Relaxed structures: Mg3ZnO4

In Mg3ZnO4, every Zn atom was replaced by Cu, Cd or Hg. Each began in the structure of Mg3ZnO4, and the atoms and the lattice relaxed within its symmetry.

Mg3ZnO4 (P2/m), relaxed in PBE:
{"group": "P2/m", "cell": {"a": 5.232, "b": 3.024, "c": 10.024, "beta": 100.07}, "sites": [["Mg", "2m", 0.1261, 0, 0.3758], ["Mg", "2m", 0.3755, 0, 0.1254], ["Mg", "2n", 0.1257, 0.5, 0.8768], ["O", "1a", 0, 0, 0], ["O", "1e", 0.5, 0.5, 0], ["O", "1f", 0, 0.5, 0.5], ["O", "1g", 0.5, 0, 0.5], ["O", "2m", 0.2469, 0, 0.7543], ["O", "2n", 0.2453, 0.5, 0.2482], ["Zn", "2n", 0.3757, 0.5, 0.6277]]}

Mg3HgO4 (P2/m), relaxed in r2SCAN:
{"group": "P2/m", "cell": {"a": 5.406, "b": 3.097, "c": 10.454, "beta": 99.99}, "sites": [["Hg", "2n", 0.377, 0.5, 0.6388], ["Mg", "2m", 0.1202, 0, 0.3674], ["Mg", "2m", 0.3713, 0, 0.1175], ["Mg", "2n", 0.1255, 0.5, 0.8848], ["O", "1a", 0, 0, 0], ["O", "1e", 0.5, 0.5, 0], ["O", "1f", 0, 0.5, 0.5], ["O", "1g", 0.5, 0, 0.5], ["O", "2m", 0.2377, 0, 0.7791], ["O", "2n", 0.2213, 0.5, 0.238]]}

Mg3CdO4 (P2/m), held on the lattice of Mg3ZnO4, relaxed in PBE:
{"group": "P2/m", "cell": {"a": 5.232, "b": 3.024, "c": 10.024, "beta": 100.07}, "sites": [["Cd", "2n", 0.3772, 0.5, 0.6363], ["Mg", "2m", 0.1216, 0, 0.3702], ["Mg", "2m", 0.371, 0, 0.1196], ["Mg", "2n", 0.126, 0.5, 0.8833], ["O", "1a", 0, 0, 0], ["O", "1e", 0.5, 0.5, 0], ["O", "1f", 0, 0.5, 0.5], ["O", "1g", 0.5, 0, 0.5], ["O", "2m", 0.2391, 0, 0.7718], ["O", "2n", 0.2272, 0.5, 0.2401]]}
